Relaxed structures: BaH2

Films of BaH2 with (001) faces were cut to different thicknesses. Each has the bulk's composition, and bare surfaces. The in-plane lattice was held at the bulk's, and all atoms relaxed.

BaH2 (Pnma), relaxed in PBEsol (GPAW):
{"group": "Pnma", "cell": {"a": 6.655, "b": 4.111, "c": 7.728}, "sites": [["Ba", "4c", 0.2399, 0.75, 0.6119], ["H", "4c", 0.028, 0.25, 0.8136], ["H", "4c", 0.1477, 0.25, 0.4284]]}

The (001) surface of BaH2 (Pnma), 3.9 Å film, relaxed in PBEsol (GPAW):
6
Lattice="6.6565 0 0 0 4.11 0 0 0 15.8707" pbc="T T F"
H 3.481 3.083 6.775
Ba 4.937 1.028 7.233
H 0.854 1.028 7.28
Ba 1.72 3.083 8.638
H 5.802 3.083 8.591
H 3.175 1.028 9.096

The (001) surface of BaH2 (Pnma), 7.8 Å film, relaxed in PBEsol (GPAW):
12
Lattice="6.6565 0 0 0 4.11 0 0 0 19.7496" pbc="T T F"
H 3.459 3.083 6.901
Ba 4.929 1.028 7.217
H 0.826 1.028 7.279
H 5.654 3.083 8.543
Ba 1.591 3.083 8.739
H 3.51 1.028 9.481
H 0.182 1.028 10.269
Ba 4.92 3.083 11.011
H 2.326 3.083 11.206
Ba 1.601 1.028 12.533
H 4.155 1.028 12.471
H 0.131 3.083 12.849

The (001) surface of BaH2 (Pnma), 11.6 Å film, relaxed in PBEsol (GPAW):
18
Lattice="6.6565 0 0 0 4.11 0 0 0 23.6284" pbc="T T F"
H 3.473 3.083 6.913
Ba 4.948 1.028 7.201
H 0.846 1.028 7.298
H 5.683 3.083 8.524
Ba 1.607 3.083 8.761
H 3.545 1.028 9.455
H 0.167 1.028 10.33
Ba 4.931 3.083 10.98
H 2.329 3.083 11.225
H 4.328 1.028 12.403
Ba 1.726 1.028 12.649
H 6.489 3.083 13.298
H 3.111 3.083 14.174
Ba 5.05 1.028 14.868
H 0.974 1.028 15.104
H 5.811 3.083 16.33
Ba 1.709 3.083 16.427
H 3.183 1.028 16.715

The (001) surface of BaH2 (Pnma), 15.5 Å film, relaxed in PBEsol (GPAW):
24
Lattice="6.6565 0 0 0 4.11 0 0 0 27.5073" pbc="T T F"
H 3.465 3.083 6.915
Ba 4.941 1.028 7.195
H 0.839 1.028 7.301
H 5.678 3.083 8.516
Ba 1.599 3.083 8.765
H 3.539 1.028 9.446
H 0.159 1.028 10.336
Ba 4.919 3.083 10.968
H 2.318 3.083 11.237
H 4.305 1.028 12.39
Ba 1.716 1.028 12.666
H 6.461 3.083 13.273
H 3.133 3.083 14.235
Ba 5.045 1.028 14.841
H 0.976 1.028 15.117
H 5.646 3.083 16.27
Ba 1.59 3.083 16.539
H 3.488 1.028 17.171
H 0.211 1.028 18.062
Ba 4.927 3.083 18.742
H 2.35 3.083 18.991
H 4.167 1.028 20.207
Ba 1.612 1.028 20.312
H 0.137 3.083 20.592
